Relaxed structures: H6Cu3ZnO6Cl2

One point defect at a time was put into H6Cu3ZnO6Cl2: H vacancy; O vacancy; Zn-on-Cu antisite. The perfect cell has 36 atoms. Its lattice was held, and the atoms relaxed.

H6Cu3ZnO6Cl2 (P-3m1), spin-polarized, relaxed in r2SCAN:
{"group": "P-3m1", "cell": {"a": 6.266, "c": 5.757}, "sites": [["Cl", "2d", "1/3", "2/3", 0.6281], ["Cu", "3e", 0, 0.5, 0], ["H", "6i", 0.198, 0.396, 0.3183], ["O", "6i", 0.1773, 0.3547, 0.1537], ["Zn", "1a", 0, 0, 0]]}

H6Cu3ZnO6Cl2 (P-3m1), spin-polarized, relaxed in PBEsol:
{"group": "P-3m1", "cell": {"a": 6.241, "c": 5.669}, "sites": [["Cl", "2d", "1/3", "2/3", 0.6166], ["Cu", "3e", 0, 0.5, 0], ["H", "6i", 0.202, 0.4039, 0.3244], ["O", "6i", 0.1775, 0.3549, 0.1555], ["Zn", "1a", 0, 0, 0]]}

A neutral H vacancy in H6Cu3ZnO6Cl2 (P-3m1), 36-atom cell, spin-polarized, relaxed in r2SCAN:
35
Lattice="6.266 0 0 -3.133 5.4265 0 0 0 11.5141" pbc="T T T"
Cu 3.031 0.029 0.018
Cu 1.487 2.759 0.003
Cu 4.623 2.787 0.018
Zn 6.25 0.009 0.136
O -1.468 4.465 0.75
O -0.091 2.012 0.887
O 1.345 4.5 0.887
H -0.097 2.298 1.826
H 1.095 4.361 1.826
Cl 3.082 1.838 2.082
Cl 0.107 3.556 3.654
H 1.887 1.008 3.9
H 4.454 1.046 3.905
H 3.204 3.288 3.9
O 1.721 0.919 4.855
O 4.645 0.936 4.851
O 3.198 3.477 4.855
Cu -1.506 2.688 5.73
Cu 1.606 2.69 5.703
Zn -3.077 5.394 5.737
Cu 0.052 5.387 5.73
O 0.053 1.892 6.618
O -1.41 4.432 6.631
O 1.521 4.435 6.618
H 0.06 2.114 7.565
H -1.214 4.319 7.578
H 1.332 4.318 7.565
Cl 3.171 1.787 7.958
Cl 0.04 3.595 9.359
H 1.87 1.119 9.707
H 3.099 3.248 9.707
H 4.338 1.113 9.767
O 1.638 1.017 10.653
O 4.511 1.013 10.726
O 3.072 3.499 10.653

A neutral H vacancy in H6Cu3ZnO6Cl2 (P-3m1), 36-atom cell, spin-polarized, relaxed in PBEsol:
35
Lattice="6.2411 0 0 -3.1205 5.4049 0 0 0 11.3379" pbc="T T T"
Cu 3.017 0.03 0.024
Cu 1.486 2.745 0.005
Cu 4.603 2.777 0.024
Zn 6.219 0.013 0.136
O -1.483 4.459 0.763
O -0.082 2.014 0.886
O 1.335 4.469 0.886
H -0.081 2.329 1.837
H 1.063 4.31 1.837
Cl 3.1 1.813 2.141
Cl 0.128 3.53 3.559
H 1.918 1.032 3.804
H 4.389 1.069 3.81
H 3.186 3.227 3.804
O 1.716 0.918 4.771
O 4.62 0.936 4.766
O 3.184 3.46 4.771
Cu -1.501 2.679 5.638
Cu 1.592 2.684 5.606
Zn -3.068 5.374 5.644
Cu 0.049 5.365 5.638
O 0.05 1.89 6.522
O -1.403 4.413 6.533
O 1.509 4.417 6.522
H 0.057 2.155 7.479
H -1.172 4.28 7.491
H 1.283 4.279 7.479
Cl 3.157 1.78 7.896
Cl 0.037 3.582 9.136
H 1.912 1.15 9.525
H 3.081 3.174 9.525
H 4.306 1.117 9.592
O 1.638 1.023 10.478
O 3.053 3.475 10.478
O 4.501 1.005 10.564

A neutral O vacancy in H6Cu3ZnO6Cl2 (P-3m1), 36-atom cell, spin-polarized, relaxed in r2SCAN:
35
Lattice="6.266 0 0 -3.133 5.4265 0 0 0 11.5141" pbc="T T T"
Cu -1.476 2.83 0.017
Cu -0.056 5.29 0.017
Cu 1.635 2.674 0.175
H -1.044 4.221 0.616
O -0.026 1.956 0.937
O 1.426 4.471 0.937
H -0.077 2.177 1.889
H 1.209 4.404 1.889
Cl 3.12 1.816 2.124
Cl 0.042 3.593 3.66
H 1.862 1.041 3.935
H 4.409 1.072 3.941
H 3.163 3.293 3.935
O 1.68 0.947 4.887
O 4.604 0.96 4.887
O 3.153 3.499 4.887
Cu 1.566 2.714 5.742
Cu -1.552 2.71 5.769
Zn -3.12 5.419 5.769
Cu 0.01 5.416 5.769
O 0.009 1.915 6.649
O 1.479 4.461 6.649
O -1.451 4.455 6.666
H 0.028 2.138 7.597
H -1.249 4.339 7.61
H 1.296 4.333 7.597
Cl 3.093 1.832 7.989
Cl 0.08 3.571 9.383
H 4.306 1.132 9.69
H 1.813 0.991 9.833
H 3.182 3.361 9.833
O 4.493 1.024 10.641
O 1.609 0.881 10.782
O 3.174 3.592 10.782
Zn 6.071 0.113 11.364

A neutral O vacancy in H6Cu3ZnO6Cl2 (P-3m1), 36-atom cell, spin-polarized, relaxed in PBEsol:
35
Lattice="6.2411 0 0 -3.1205 5.4049 0 0 0 11.3379" pbc="T T T"
Cu -1.459 2.807 0.011
Cu -0.04 5.265 0.011
Cu 1.642 2.655 0.193
H -1.032 4.199 0.631
O -0.026 1.952 0.935
O 1.417 4.451 0.935
H -0.07 2.214 1.898
H 1.168 4.359 1.898
Cl 3.111 1.807 2.156
Cl 0.06 3.569 3.554
H 1.887 1.061 3.837
H 4.355 1.089 3.844
H 3.145 3.241 3.837
O 1.672 0.944 4.799
O 4.581 0.958 4.8
O 3.139 3.485 4.799
Cu 1.551 2.708 5.644
Cu -1.546 2.703 5.674
Zn -3.11 5.399 5.678
Cu 0.007 5.392 5.674
O 0.004 1.911 6.556
O -1.447 4.439 6.573
O 1.468 4.446 6.556
H 0.028 2.173 7.513
H -1.211 4.302 7.526
H 1.253 4.295 7.513
Cl 3.038 1.849 7.966
Cl 0.052 3.573 9.179
H 4.266 1.14 9.504
H 1.855 1.025 9.657
H 3.16 3.286 9.657
O 4.489 1.011 10.464
O 1.622 0.877 10.616
O 3.172 3.562 10.616
Zn 6.066 0.101 11.16

A neutral Zn-on-Cu antisite in H6Cu3ZnO6Cl2 (P-3m1), 36-atom cell, spin-polarized, relaxed in r2SCAN:
{"group": "C2/m", "cell": {"a": 10.853, "b": 6.266, "c": 11.514, "beta": 90.0}, "sites": [["Cl", "4i", 0.1514, 0.5, 0.18], ["Cl", "4i", 0.1689, 0.5, 0.6827], ["Cu", "2d", 0, 0.5, 0.5], ["Cu", "4e", 0.25, 0.25, 0], ["Cu", "4f", 0.25, 0.25, 0.5], ["H", "4i", 0.1968, 0, 0.6601], ["H", "4i", 0.2006, 0, 0.1604], ["H", "8j", 0.0974, 0.2946, 0.3405], ["H", "8j", 0.1004, 0.2862, 0.8388], ["O", "4i", 0.1776, 0, 0.5778], ["O", "4i", 0.1788, 0, 0.0785], ["O", "8j", 0.0884, 0.2654, 0.4232], ["O", "8j", 0.0914, 0.2565, 0.9211], ["Zn", "2a", 0, 0, 0], ["Zn", "2b", 0, 0.5, 0], ["Zn", "2c", 0, 0, 0.5]]}

A neutral Zn-on-Cu antisite in H6Cu3ZnO6Cl2 (P-3m1), 36-atom cell, spin-polarized, relaxed in PBEsol:
{"group": "C2/m", "cell": {"a": 10.81, "b": 6.241, "c": 11.338, "beta": 90.0}, "sites": [["Cl", "4i", 0.1515, 0.5, 0.8139], ["Cl", "4i", 0.1689, 0.5, 0.3119], ["Cu", "2d", 0, 0.5, 0.5], ["Cu", "4e", 0.25, 0.25, 0], ["Cu", "4f", 0.25, 0.25, 0.5], ["H", "4i", 0.2009, 0, 0.3368], ["H", "4i", 0.2044, 0, 0.8367], ["H", "8j", 0.0988, 0.3002, 0.6625], ["H", "8j", 0.1022, 0.2921, 0.1644], ["O", "4i", 0.178, 0, 0.4211], ["O", "4i", 0.1789, 0, 0.9208], ["O", "8j", 0.0885, 0.2655, 0.5776], ["O", "8j", 0.0914, 0.2569, 0.08], ["Zn", "2a", 0, 0, 0], ["Zn", "2b", 0, 0.5, 0], ["Zn", "2c", 0, 0, 0.5]]}
